Relaxed structures from a DFT study of Ca on C's site in C (Fd-3m)

They can include metastable forms, forms that only their symmetry keeps from distorting, and reference structures, such as a clean host or a free molecule. Many lattices were held, and may come from another functional.

A supercell with the defect (63 C and 1 Ca atoms, charge -2), relaxed in r2SCAN:
64
Lattice="0 0 7.1222 0 -7.1222 0 7.1222 0 0" pbc="T T T"
Ca 0.442 -6.677 0.445
C 4.004 -6.677 0.445
C 2.254 -4.865 0.409
C 0.442 -3.116 0.445
C 4.004 -3.116 0.445
C 5.753 -1.367 0.409
C 5.753 -4.865 0.481
C 2.255 -1.367 0.481
C 3.11 -5.792 1.33
C 1.327 -4.01 1.33
C 4.866 -3.978 1.322
C 3.141 -2.253 1.322
C 6.68 -2.222 1.33
C 4.897 -0.439 1.33
C 6.439 -5.551 1.571
C 1.569 -0.681 1.571
C 3.992 -4.897 2.225
C 2.222 -3.127 2.225
C 5.785 -3.104 2.225
C 4.015 -1.334 2.225
C 2.255 -6.713 2.257
C 5.753 -6.64 2.257
C 0.406 -4.865 2.257
C 0.479 -1.367 2.257
C 1.327 -5.792 3.112
C 4.866 -5.8 3.143
C 3.108 -4.011 3.111
C 6.688 -3.978 3.143
C 1.32 -2.253 3.143
C 4.899 -2.22 3.111
C 3.141 -0.432 3.143
C 6.68 -0.439 3.112
C 0.442 -6.677 4.006
C 4.004 -6.677 4.006
C 2.222 -4.897 3.994
C 5.785 -4.897 4.018
C 0.442 -3.116 4.006
C 4.004 -3.116 4.006
C 2.222 -1.334 4.017
C 5.785 -1.334 3.994
C 3.141 -5.8 4.869
C 6.68 -5.792 4.9
C 1.32 -3.978 4.869
C 4.899 -4.011 4.901
C 6.688 -2.253 4.869
C 3.108 -2.22 4.901
C 1.327 -0.439 4.9
C 4.866 -0.432 4.869
C 5.753 -6.713 5.755
C 2.254 -6.64 5.755
C 0.479 -4.865 5.755
C 4.015 -4.897 5.787
C 2.222 -3.104 5.787
C 5.785 -3.127 5.787
C 0.406 -1.367 5.755
C 3.992 -1.334 5.787
C 1.568 -5.551 6.441
C 6.439 -0.681 6.441
C 4.897 -5.792 6.682
C 3.141 -3.978 6.69
C 6.68 -4.01 6.682
C 4.866 -2.253 6.69
C 1.327 -2.222 6.682
C 3.11 -0.439 6.682

A supercell with the defect (215 C and 1 Ca atoms, charge -2), relaxed in r2SCAN:
216
Lattice="0 0 10.6834 0 -10.6834 0 10.6834 0 0" pbc="T T T"
Ca 0.474 -10.267 0.415
C 4.009 -10.237 0.446
C 7.565 -10.238 0.444
C 5.787 -8.455 0.445
C 2.266 -8.414 0.408
C 0.446 -6.674 0.444
C 4.031 -6.652 0.441
C 7.546 -6.655 0.448
C 2.227 -4.896 0.445
C 5.787 -4.897 0.444
C 9.346 -4.897 0.445
C 0.444 -3.118 0.446
C 4.03 -3.139 0.449
C 7.543 -3.141 0.441
C 9.305 -1.376 0.408
C 5.787 -1.337 0.445
C 9.313 -8.422 0.48
C 2.266 -1.375 0.487
C 3.118 -9.353 1.33
C 6.673 -9.345 1.337
C 1.331 -7.563 1.33
C 4.9 -7.562 1.335
C 8.42 -7.529 1.328
C 3.121 -5.783 1.335
C 6.668 -5.777 1.334
C 10.236 -5.782 1.337
C 1.338 -4.011 1.338
C 4.907 -4.016 1.334
C 8.453 -4.009 1.335
C 3.157 -2.266 1.331
C 6.674 -2.23 1.335
C 10.243 -2.227 1.33
C 4.901 -0.447 1.338
C 8.454 -0.44 1.33
C 10.013 -9.122 1.561
C 1.583 -0.693 1.593
C 5.787 -10.238 2.227
C 4.005 -8.46 2.223
C 7.552 -8.45 2.232
C 2.223 -6.678 2.222
C 5.785 -6.674 2.227
C 9.341 -6.661 2.232
C 0.445 -4.897 2.227
C 4.01 -4.899 2.228
C 7.565 -4.894 2.227
C 2.234 -3.134 2.235
C 5.79 -3.119 2.228
C 9.351 -3.114 2.223
C 4.025 -1.343 2.235
C 7.569 -1.333 2.222
C 2.266 -10.274 2.268
C 9.313 -10.202 2.26
C 0.409 -8.422 2.26
C 0.481 -1.376 2.268
C 1.331 -9.353 3.119
C 4.9 -9.347 3.12
C 3.113 -7.57 3.113
C 6.672 -7.564 3.119
C 1.336 -5.784 3.12
C 4.896 -5.788 3.116
C 8.454 -5.781 3.119
C 3.12 -4.013 3.12
C 6.679 -4.005 3.116
C 10.238 -4.009 3.12
C 4.904 -2.229 3.12
C 8.461 -2.222 3.113
C 6.675 -0.445 3.12
C 10.244 -0.44 3.119
C 8.42 -9.354 3.153
C 10.245 -7.529 3.153
C 1.329 -2.268 3.159
C 3.159 -0.438 3.159
C 0.446 -10.238 4.009
C 4.031 -10.241 4.031
C 7.546 -10.235 4.028
C 2.223 -8.46 4.004
C 5.785 -8.455 4.008
C 9.341 -8.45 4.021
C 0.442 -6.655 4.028
C 4.006 -6.678 4.004
C 7.566 -6.675 4.007
C 2.229 -4.899 4.009
C 5.787 -4.896 4.006
C 9.346 -4.894 4.008
C 0.449 -3.141 4.031
C 4.009 -3.118 4.009
C 7.569 -3.115 4.004
C 2.234 -1.344 4.025
C 5.79 -1.338 4.009
C 9.351 -1.333 4.004
C 3.121 -9.347 4.899
C 6.668 -9.349 4.905
C 10.236 -9.345 4.9
C 1.336 -7.562 4.899
C 4.896 -7.566 4.895
C 8.454 -7.564 4.902
C 3.117 -5.787 4.895
C 6.677 -5.786 4.897
C 10.239 -5.777 4.905
C 1.334 -4.016 4.907
C 4.897 -4.006 4.897
C 8.457 -4.005 4.895
C 3.12 -2.229 4.904
C 6.678 -2.226 4.895
C 10.238 -2.23 4.899
C 1.338 -0.447 4.901
C 4.907 -0.443 4.907
C 8.453 -0.445 4.899
C 2.227 -10.237 5.787
C 5.787 -10.238 5.786
C 9.346 -10.238 5.786
C 0.445 -8.455 5.786
C 4.01 -8.454 5.783
C 7.565 -8.455 5.788
C 2.229 -6.673 5.783
C 5.787 -6.676 5.786
C 9.346 -6.674 5.788
C 0.445 -4.897 5.786
C 4.007 -4.896 5.786
C 7.567 -4.896 5.786
C 2.228 -3.118 5.79
C 5.787 -3.116 5.786
C 9.345 -3.119 5.783
C 0.445 -1.337 5.787
C 4.009 -1.337 5.79
C 7.564 -1.338 5.783
C 1.338 -9.344 6.672
C 4.907 -9.348 6.666
C 8.453 -9.347 6.673
C 3.12 -7.562 6.669
C 6.679 -7.566 6.677
C 10.238 -7.562 6.673
C 1.334 -5.775 6.666
C 4.897 -5.785 6.676
C 8.457 -5.788 6.677
C 3.116 -4.004 6.678
C 6.676 -4.006 6.676
C 10.239 -4.016 6.666
C 1.335 -2.229 6.675
C 4.895 -2.226 6.678
C 8.453 -2.229 6.669
C 3.12 -0.444 6.675
C 6.666 -0.443 6.666
C 10.235 -0.447 6.672
C 4.03 -10.233 7.543
C 7.543 -10.241 7.542
C 2.234 -8.448 7.548
C 0.449 -6.652 7.542
C 0.441 -3.139 7.543
C 9.339 -1.343 7.548
C 0.444 -10.237 7.564
C 5.79 -8.454 7.563
C 9.351 -8.46 7.569
C 4.009 -6.674 7.565
C 7.569 -6.678 7.568
C 2.228 -4.892 7.564
C 5.787 -4.896 7.566
C 9.345 -4.899 7.563
C 4.004 -3.113 7.569
C 7.565 -3.118 7.565
C 2.222 -1.331 7.57
C 5.783 -1.337 7.564
C 3.157 -9.352 8.416
C 1.329 -7.524 8.415
C 10.242 -2.266 8.416
C 8.414 -0.438 8.415
C 10.243 -9.353 8.455
C 6.674 -9.347 8.452
C 4.904 -7.562 8.453
C 8.461 -7.57 8.46
C 3.12 -5.778 8.453
C 6.678 -5.787 8.456
C 10.238 -5.783 8.452
C 1.335 -4.008 8.453
C 4.895 -4.004 8.457
C 8.453 -4.013 8.453
C 3.112 -2.221 8.462
C 6.669 -2.229 8.453
C 1.327 -0.436 8.455
C 4.898 -0.444 8.453
C 9.305 -10.274 9.307
C 2.266 -10.195 9.307
C 5.787 -10.237 9.346
C 7.569 -8.46 9.35
C 0.481 -8.414 9.307
C 4.025 -8.448 9.339
C 2.234 -6.657 9.339
C 5.79 -6.673 9.345
C 9.351 -6.678 9.35
C 0.445 -4.896 9.346
C 4.009 -4.892 9.345
C 7.564 -4.899 9.345
C 5.783 -3.118 9.345
C 9.339 -3.134 9.339
C 0.403 -1.375 9.307
C 7.548 -1.344 9.339
C 2.222 -3.112 9.351
C 4.003 -1.331 9.351
C 1.583 -9.09 9.99
C 9.98 -0.693 9.99
C 8.454 -9.353 10.242
C 4.901 -9.344 10.235
C 6.675 -7.562 10.238
C 10.244 -7.563 10.242
C 3.159 -7.524 10.244
C 1.338 -5.781 10.235
C 4.907 -5.775 10.239
C 8.453 -5.784 10.238
C 3.12 -4.008 10.239
C 6.666 -4.016 10.239
C 10.235 -4.011 10.235
C 8.414 -2.268 10.244
C 1.327 -2.227 10.246
C 4.898 -2.229 10.239
C 3.118 -0.436 10.246
C 6.672 -0.447 10.235

A supercell with the defect (63 C and 1 Ca atoms, charge -2), relaxed in HSE06 with r2SCAN's correction to the forces for the k-mesh:
64
Lattice="0 0 7.0868 0 -7.0868 0 7.0868 0 0" pbc="T T T"
Ca 0.443 -6.643 0.441
C 3.988 -6.644 0.44
C 2.249 -4.839 0.407
C 0.444 -3.1 0.44
C 3.988 -3.1 0.44
C 5.726 -1.362 0.407
C 5.726 -4.839 0.472
C 2.249 -1.361 0.472
C 3.097 -5.761 1.323
C 1.324 -3.988 1.322
C 4.844 -3.957 1.314
C 3.128 -2.24 1.315
C 6.648 -2.21 1.323
C 4.875 -0.436 1.322
C 6.407 -5.519 1.564
C 1.565 -0.678 1.563
C 2.249 -6.676 2.245
C 5.726 -6.612 2.245
C 3.978 -4.873 2.211
C 0.413 -4.839 2.245
C 2.216 -3.11 2.211
C 5.76 -3.09 2.211
C 0.477 -1.362 2.245
C 3.998 -1.328 2.211
C 1.324 -5.761 3.096
C 4.844 -5.769 3.127
C 3.096 -3.989 3.095
C 6.657 -3.957 3.127
C 1.316 -2.24 3.126
C 4.876 -2.208 3.095
C 3.128 -0.429 3.126
C 6.649 -0.436 3.096
C 0.444 -6.644 3.983
C 3.988 -6.643 3.983
C 2.216 -4.872 3.973
C 5.76 -4.873 3.993
C 0.444 -3.1 3.983
C 3.988 -3.1 3.983
C 2.215 -1.328 3.993
C 5.76 -1.328 3.973
C 3.128 -5.769 4.843
C 1.316 -3.957 4.843
C 6.656 -2.24 4.843
C 4.845 -0.429 4.843
C 6.648 -5.761 4.874
C 4.876 -3.989 4.875
C 3.096 -2.209 4.875
C 1.324 -0.436 4.874
C 5.726 -6.676 5.722
C 2.249 -6.611 5.722
C 0.477 -4.839 5.722
C 0.412 -1.361 5.722
C 3.998 -4.872 5.755
C 2.215 -3.09 5.756
C 5.76 -3.11 5.755
C 3.978 -1.328 5.756
C 1.565 -5.52 6.406
C 6.407 -0.678 6.405
C 4.875 -5.761 6.647
C 6.649 -3.988 6.647
C 1.324 -2.209 6.647
C 3.097 -0.436 6.647
C 3.128 -3.957 6.655
C 4.845 -2.24 6.655

A supercell with the defect (63 C and 1 Ca atoms, charge -2), relaxed in PBEsol with r2SCAN's correction to the forces for the k-mesh:
64
Lattice="0 0 7.1099 0 -7.1099 0 7.1099 0 0" pbc="T T T"
Ca 0.445 -6.666 0.444
C 4 -6.666 0.444
C 2.254 -4.857 0.412
C 0.445 -3.111 0.444
C 4 -3.111 0.444
C 5.746 -1.365 0.412
C 5.746 -4.857 0.475
C 2.254 -1.365 0.475
C 3.106 -5.781 1.329
C 1.327 -4.002 1.329
C 4.86 -3.972 1.322
C 3.137 -2.248 1.322
C 6.67 -2.217 1.329
C 4.891 -0.439 1.329
C 6.428 -5.539 1.571
C 1.569 -0.68 1.571
C 3.99 -4.89 2.22
C 2.222 -3.122 2.22
C 5.778 -3.101 2.22
C 4.011 -1.333 2.22
C 2.254 -6.698 2.252
C 5.746 -6.635 2.252
C 0.413 -4.857 2.252
C 0.477 -1.365 2.252
C 1.327 -5.781 3.108
C 4.86 -5.788 3.138
C 3.105 -4.003 3.107
C 6.677 -3.972 3.138
C 1.32 -2.248 3.138
C 4.891 -2.217 3.107
C 3.137 -0.431 3.138
C 6.67 -0.439 3.108
C 0.445 -6.666 3.998
C 4 -6.666 3.998
C 2.222 -4.89 3.988
C 5.778 -4.89 4.009
C 0.445 -3.111 3.998
C 4 -3.111 3.998
C 2.222 -1.333 4.009
C 5.778 -1.333 3.988
C 3.137 -5.788 4.862
C 6.67 -5.781 4.892
C 1.32 -3.972 4.862
C 4.891 -4.003 4.893
C 3.105 -2.217 4.893
C 6.677 -2.248 4.862
C 1.327 -0.439 4.892
C 4.86 -0.431 4.862
C 5.746 -6.698 5.744
C 2.254 -6.635 5.744
C 0.477 -4.857 5.744
C 0.413 -1.365 5.744
C 4.011 -4.89 5.777
C 2.222 -3.101 5.777
C 5.778 -3.122 5.777
C 3.99 -1.333 5.777
C 1.569 -5.539 6.43
C 6.428 -0.68 6.43
C 4.891 -5.781 6.671
C 3.137 -3.972 6.679
C 6.67 -4.002 6.671
C 1.327 -2.217 6.671
C 4.86 -2.248 6.679
C 3.106 -0.439 6.671
